Relaxed structures: CaTiGeO5

In CaTiGeO5, one O atom in 20 (next to 1 Ge) was replaced by P, S or Cl. All runs used one cell of 32 atoms, in which the atoms and the lattice relaxed.

CaTiGeO5 (C2/c), relaxed in HISS:
{"group": "C2/c", "cell": {"a": 6.662, "b": 8.837, "c": 7.105, "beta": 113.85}, "sites": [["Ca", "4e", 0, 0.3244, 0.25], ["Ge", "4e", 0, 0.3189, 0.75], ["O", "4e", 0, 0.0653, 0.25], ["O", "8f", 0.1019, 0.2086, 0.6059], ["O", "8f", 0.1916, 0.4425, 0.9169], ["Ti", "4a", 0, 0, 0]]}

P substituting for O (next to 1 Ge) in CaTiGeO5 (C2/c), 1 in 20, spin-polarized, relaxed in r2SCAN:
32
Lattice="6.6854 -0.1928 -0.0687 -0.2537 -4.6251 -6.761 -0.5085 4.4026 -6.5946" pbc="T T T"
O 0.723 -0.524 -12.26
O 4.864 -1.087 -11.75
O 2.496 -0.828 -10.221
Ti 4.442 -0.363 -10.166
O -0.471 0.544 -9.593
O 4.935 -2.115 -9.267
O 1.505 2.442 -9.295
Ca 3.943 2.723 -8.874
Ge 3.801 -3.156 -8.412
Ca 0.504 -1.845 -8.415
O 3.816 0.356 -8.376
Ge 0.396 1.442 -8.336
O 2.739 -2.231 -7.36
O 1.196 0.174 -7.43
O 6.068 2.263 -7.368
Ti 3.08 -0.293 -6.906
Ti -0.47 4.333 -6.69
P 3.212 2.112 -6.327
O -0.006 -2.652 -6.151
O 4.79 -0.661 -6.055
Ge 5.619 -1.934 -5.192
O 2.146 -0.667 -5.033
Ca 2.123 -2.991 -4.911
Ca 5.392 1.223 -4.673
Ge 1.963 2.862 -4.727
O 4.439 -2.936 -4.34
O 6.315 -0.968 -3.857
O 0.906 1.711 -3.885
Ti 1.549 -0.157 -3.44
O 3.379 0.51 -2.976
O 0.929 0.425 -1.561
O 4.975 0.251 -0.822

P substituting for O (next to 1 Ge) in CaTiGeO5 (C2/c), 1 in 20, spin-polarized, relaxed in PBEsol:
32
Lattice="6.644 -0.2138 -0.0716 -0.2332 -4.5839 -6.7302 -0.5159 4.4164 -6.5991" pbc="T T T"
O 0.702 -0.492 -12.222
O 4.758 -1.116 -11.756
O 2.475 -0.812 -10.155
Ti 4.399 -0.342 -10.145
O -0.469 0.588 -9.635
O 1.52 2.472 -9.308
O 4.943 -2.068 -9.232
Ca 3.903 2.727 -8.868
Ge 3.792 -3.104 -8.376
Ca 0.539 -1.813 -8.395
O 3.812 0.39 -8.365
Ge 0.395 1.47 -8.354
O 1.185 0.205 -7.423
O 6.006 2.282 -7.41
O 2.724 -2.181 -7.319
Ti 3.069 -0.229 -6.875
Ti -0.479 4.339 -6.71
P 3.314 2.161 -6.281
O 0.019 -2.631 -6.141
O 4.77 -0.644 -6.029
Ge 5.588 -1.943 -5.179
O 2.132 -0.629 -5.04
Ca 2.109 -2.954 -4.919
Ge 1.949 2.847 -4.737
Ca 5.333 1.179 -4.595
O 4.395 -2.948 -4.333
O 0.884 1.7 -3.879
O 6.279 -0.989 -3.82
Ti 1.542 -0.144 -3.434
O 3.375 0.518 -2.995
O 0.952 0.428 -1.56
O 4.941 0.239 -0.825

P substituting for O (next to 1 Ge) in CaTiGeO5 (C2/c), 1 in 20, spin-polarized, relaxed in HSE06:
32
Lattice="6.7213 -0.1752 -0.0946 -0.2405 -4.6032 -6.7637 -0.4741 4.4073 -6.615" pbc="T T T"
O 0.766 -0.495 -12.289
O 4.944 -1.045 -11.775
O 2.574 -0.768 -10.295
Ti 4.51 -0.341 -10.218
O -0.459 0.528 -9.565
O 4.968 -2.099 -9.315
O 1.53 2.452 -9.343
Ca 4.003 2.741 -8.897
Ge 3.845 -3.129 -8.44
Ca 0.505 -1.818 -8.411
O 3.864 0.368 -8.395
Ge 0.436 1.46 -8.364
O 1.258 0.205 -7.461
O 2.787 -2.198 -7.394
O 6.15 2.301 -7.423
Ti 3.13 -0.265 -6.953
P 3.257 2.13 -6.352
O 0 -2.63 -6.149
O 4.812 -0.644 -6.062
Ge 5.664 -1.904 -5.208
O 2.16 -0.646 -5.038
Ca 2.177 -2.97 -4.948
Ge 1.993 2.876 -4.751
Ca 5.463 1.25 -4.712
O 4.499 -2.907 -4.342
O 6.372 -0.925 -3.899
O 0.952 1.729 -3.891
Ti 1.574 -0.153 -3.469
O 3.382 0.497 -2.963
O 0.92 0.437 -1.557
O 5.016 0.27 -0.841
Ti 0.049 -0.059 -0.114

P substituting for O (next to 1 Ge) in CaTiGeO5 (C2/c), 1 in 20, spin-polarized, relaxed in HISS:
32
Lattice="6.7019 -0.1712 -0.0739 -0.2628 -4.5947 -6.7183 -0.4907 4.3808 -6.5593" pbc="T T T"
O 0.738 -0.511 -12.193
O 4.914 -1.024 -11.675
O 2.538 -0.786 -10.213
Ti 4.467 -0.345 -10.111
O -0.492 0.526 -9.477
O 4.917 -2.102 -9.243
O 1.485 2.43 -9.25
Ca 3.969 2.731 -8.82
Ge 3.807 -3.131 -8.373
Ca 0.477 -1.828 -8.354
O 3.818 0.353 -8.32
Ge 0.403 1.439 -8.28
O 1.226 0.188 -7.398
O 2.759 -2.205 -7.333
O 6.12 2.271 -7.306
Ti 3.084 -0.283 -6.876
P 3.21 2.105 -6.303
O -0.027 -2.638 -6.104
O 4.782 -0.656 -6.017
Ge 5.63 -1.897 -5.158
O 2.147 -0.653 -4.993
Ca 2.158 -2.966 -4.901
Ca 5.474 1.262 -4.723
Ge 1.981 2.865 -4.704
O 4.477 -2.894 -4.298
O 6.344 -0.922 -3.867
O 0.949 1.719 -3.86
Ti 1.556 -0.156 -3.421
O 3.35 0.493 -2.916
O 0.901 0.421 -1.547
O 5.003 0.277 -0.826
Ti 0.04 -0.05 -0.085

S substituting for O (next to 1 Ge) in CaTiGeO5 (C2/c), 1 in 20, relaxed in r2SCAN:
32
Lattice="6.7235 -0.1367 -0.0325 -0.3283 -4.6409 -6.7279 -0.5081 4.3742 -6.5361" pbc="T T T"
O 0.81 -0.529 -12.332
O 5.02 -0.966 -11.601
O 2.494 -0.82 -10.232
Ti 4.434 -0.328 -10.048
O -0.522 0.527 -9.479
O 4.876 -2.128 -9.212
O 1.472 2.421 -9.167
Ca 3.901 2.715 -8.693
Ge 3.745 -3.164 -8.352
Ca 0.401 -1.863 -8.382
O 3.746 0.355 -8.288
Ge 0.357 1.414 -8.227
O 1.12 0.095 -7.368
O 2.675 -2.226 -7.315
O 6.107 2.279 -7.18
Ti 2.976 -0.322 -6.832
S 3.257 1.98 -6.164
O -0.078 -2.677 -6.113
O 4.749 -0.646 -6.021
Ge 5.594 -1.876 -5.121
O 2.128 -0.686 -4.985
Ca 2.104 -2.996 -4.855
Ca 5.497 1.316 -4.756
Ge 2.005 2.874 -4.731
O 4.425 -2.873 -4.248
O 0.944 1.741 -3.899
O 6.327 -0.894 -3.82
Ti 1.523 -0.151 -3.383
O 3.342 0.494 -2.893
O 0.837 0.447 -1.598
O 4.959 0.266 -0.741
Ti 0.026 -0.033 -0.059

S substituting for O (next to 1 Ge) in CaTiGeO5 (C2/c), 1 in 20, relaxed in PBEsol:
32
Lattice="6.6802 -0.1537 -0.0262 -0.3207 -4.6367 -6.7149 -0.5222 4.3621 -6.5167" pbc="T T T"
O 0.803 -0.526 -12.294
O 4.963 -0.989 -11.574
O 2.466 -0.856 -10.165
Ti 4.392 -0.34 -10.009
O -0.524 0.547 -9.493
O 4.871 -2.127 -9.178
O 1.472 2.419 -9.142
Ca 3.869 2.698 -8.684
Ca 0.418 -1.885 -8.373
Ge 3.725 -3.172 -8.332
O 3.725 0.35 -8.261
Ge 0.347 1.407 -8.203
O 1.096 0.065 -7.354
O 2.651 -2.24 -7.279
O 6.052 2.252 -7.135
Ti 2.946 -0.342 -6.802
Ti -0.5 4.32 -6.564
S 3.229 1.963 -6.172
O -0.073 -2.683 -6.117
O 4.718 -0.639 -5.996
Ge 5.555 -1.894 -5.107
O 2.108 -0.688 -4.982
Ca 2.073 -2.989 -4.828
Ca 5.424 1.299 -4.714
Ge 1.988 2.851 -4.718
O 4.37 -2.89 -4.239
O 0.908 1.721 -3.888
O 6.277 -0.92 -3.782
Ti 1.504 -0.151 -3.368
O 3.334 0.501 -2.925
O 0.848 0.432 -1.596
O 4.922 0.231 -0.741

S substituting for O (next to 1 Ge) in CaTiGeO5 (C2/c), 1 in 20, relaxed in HSE06:
32
Lattice="6.7891 -0.1046 -0.0607 -0.3247 -4.603 -6.7254 -0.4647 4.3814 -6.5652" pbc="T T T"
O 0.85 -0.493 -12.363
O 5.129 -0.881 -11.639
O 2.594 -0.708 -10.328
Ti 4.526 -0.283 -10.112
O -0.525 0.491 -9.428
O 4.908 -2.096 -9.285
O 1.488 2.426 -9.234
Ca 3.951 2.745 -8.702
Ge 3.797 -3.115 -8.383
Ca 0.377 -1.813 -8.367
O 3.794 0.385 -8.316
Ge 0.395 1.435 -8.262
O 1.19 0.146 -7.387
O 2.732 -2.171 -7.348
O 6.218 2.332 -7.24
Ti 3.043 -0.274 -6.884
S 3.346 2.003 -6.166
O -0.074 -2.645 -6.105
O 4.795 -0.617 -6.048
Ge 5.664 -1.818 -5.135
O 2.16 -0.649 -4.989
Ca 2.19 -2.96 -4.914
Ca 5.647 1.373 -4.849
Ge 2.065 2.901 -4.755
O 4.518 -2.808 -4.232
O 6.425 -0.805 -3.889
O 1.02 1.775 -3.896
Ti 1.554 -0.144 -3.417
O 3.336 0.463 -2.842
O 0.82 0.459 -1.595
O 5.025 0.305 -0.754
Ti 0.037 -0.014 -0.083

Cl substituting for O (next to 1 Ge) in CaTiGeO5 (C2/c), 1 in 20, spin-polarized, relaxed in r2SCAN:
32
Lattice="6.679 -0.1519 0.0388 -0.3853 -4.6624 -6.7238 -0.585 4.3832 -6.5235" pbc="T T T"
O 0.787 -0.529 -12.426
O 4.897 -1.025 -11.501
O 2.347 -0.871 -10.138
Ti 4.317 -0.309 -9.909
O -0.548 0.545 -9.523
O 4.795 -2.124 -9.093
O 1.41 2.45 -9.078
Ca 3.81 2.701 -8.665
Ge 3.663 -3.219 -8.319
Ca 0.325 -1.878 -8.339
O 3.653 0.371 -8.233
Ge 0.262 1.417 -8.203
O 2.57 -2.271 -7.298
O 1.045 0.12 -7.333
O 5.932 2.251 -7.11
Ti 2.847 -0.467 -6.744
Ti 6.063 4.19 -6.508
O -0.148 -2.713 -6.119
Cl 3.171 1.973 -6.056
O 4.681 -0.655 -6.013
Ge 5.489 -1.89 -5.075
O 2.111 -0.715 -5.038
Ca 1.985 -2.991 -4.787
Ca 5.386 1.268 -4.615
Ge 1.854 2.972 -4.646
O 4.335 -2.918 -4.212
O 0.867 1.74 -3.957
O 6.21 -0.933 -3.763
Ti 1.477 -0.14 -3.292
O 3.38 0.528 -2.94
O 0.769 0.462 -1.629
O 4.836 0.21 -0.657

Cl substituting for O (next to 1 Ge) in CaTiGeO5 (C2/c), 1 in 20, spin-polarized, relaxed in PBEsol:
32
Lattice="6.6457 -0.1747 0.0343 -0.3629 -4.6541 -6.7058 -0.593 4.377 -6.5047" pbc="T T T"
O 0.797 -0.52 -12.39
O 4.868 -1.041 -11.504
O 2.347 -0.903 -10.079
Ti 4.305 -0.324 -9.874
O -0.534 0.562 -9.536
O 4.807 -2.131 -9.083
O 1.411 2.451 -9.068
Ca 3.798 2.676 -8.651
Ge 3.658 -3.22 -8.294
Ca 0.365 -1.897 -8.321
O 3.646 0.364 -8.219
Ge 0.256 1.413 -8.18
O 2.57 -2.273 -7.257
O 1.022 0.094 -7.315
O 5.882 2.229 -7.092
Ti 2.839 -0.448 -6.721
Ti 6.01 4.155 -6.474
O -0.131 -2.719 -6.118
Cl 3.153 1.95 -6.063
O 4.665 -0.634 -5.964
Ge 5.476 -1.906 -5.067
O 2.08 -0.709 -4.993
Ca 1.984 -2.984 -4.776
Ca 5.345 1.259 -4.606
Ge 1.838 2.95 -4.634
O 4.31 -2.934 -4.202
O 0.842 1.711 -3.935
O 6.205 -0.962 -3.724
Ti 1.471 -0.149 -3.28
O 3.336 0.533 -2.958
O 0.805 0.448 -1.626
O 4.816 0.156 -0.698

Cl substituting for O (next to 1 Ge) in CaTiGeO5 (C2/c), 1 in 20, spin-polarized, relaxed in HSE06:
32
Lattice="6.7272 -0.1091 0.0331 -0.4121 -4.6569 -6.7132 -0.5552 4.4003 -6.5328" pbc="T T T"
O 0.764 -0.49 -12.398
O 4.94 -0.956 -11.499
O 2.411 -0.79 -10.193
Ti 4.368 -0.268 -9.939
O -0.6 0.53 -9.457
O 4.808 -2.077 -9.099
O 1.438 2.413 -9.112
Ca 3.803 2.75 -8.687
Ge 3.695 -3.188 -8.325
Ca 0.274 -1.855 -8.293
O 3.658 0.401 -8.222
Ge 0.295 1.433 -8.219
O 2.596 -2.235 -7.317
O 1.066 0.136 -7.335
O 6.043 2.335 -7.113
Ti 2.879 -0.437 -6.787
Ti 6.165 4.246 -6.562
O -0.172 -2.716 -6.096
O 4.683 -0.652 -6.033
Cl 3.207 2.016 -6.042
Ge 5.506 -1.853 -5.067
O 2.138 -0.691 -5.062
Ca 2.03 -2.959 -4.808
Ca 5.457 1.306 -4.607
Ge 1.882 3.016 -4.634
O 4.371 -2.894 -4.199
O 0.879 1.826 -3.921
O 6.209 -0.875 -3.787
Ti 1.487 -0.122 -3.352
O 3.447 0.527 -2.91
O 0.791 0.48 -1.575
O 4.931 0.267 -0.651

Cl substituting for O (next to 1 Ge) in CaTiGeO5 (C2/c), 1 in 20, spin-polarized, relaxed in HISS:
32
Lattice="6.6887 -0.1128 0.0394 -0.4136 -4.6434 -6.6831 -0.561 4.3798 -6.4979" pbc="T T T"
O 0.748 -0.508 -12.338
O 4.9 -0.964 -11.44
O 2.387 -0.806 -10.147
Ti 4.33 -0.274 -9.875
O -0.601 0.531 -9.41
O 1.419 2.396 -9.055
O 4.768 -2.071 -9.044
Ca 3.776 2.735 -8.636
Ge 3.666 -3.18 -8.28
Ca 0.272 -1.851 -8.259
O 3.633 0.393 -8.184
Ge 0.282 1.423 -8.172
O 2.574 -2.23 -7.286
O 1.054 0.136 -7.298
O 5.997 2.316 -7.073
Ti 2.85 -0.443 -6.741
Ti 6.117 4.228 -6.507
O -0.178 -2.715 -6.062
O 4.654 -0.667 -6.005
Cl 3.18 2.001 -6.009
Ge 5.47 -1.854 -5.041
O 2.131 -0.701 -5.038
Ca 2.011 -2.962 -4.776
Ca 5.42 1.297 -4.589
Ge 1.87 2.995 -4.614
O 4.348 -2.89 -4.18
O 0.873 1.817 -3.904
O 6.173 -0.885 -3.772
Ti 1.47 -0.12 -3.321
O 3.424 0.536 -2.893
O 0.779 0.479 -1.564
O 4.897 0.27 -0.644
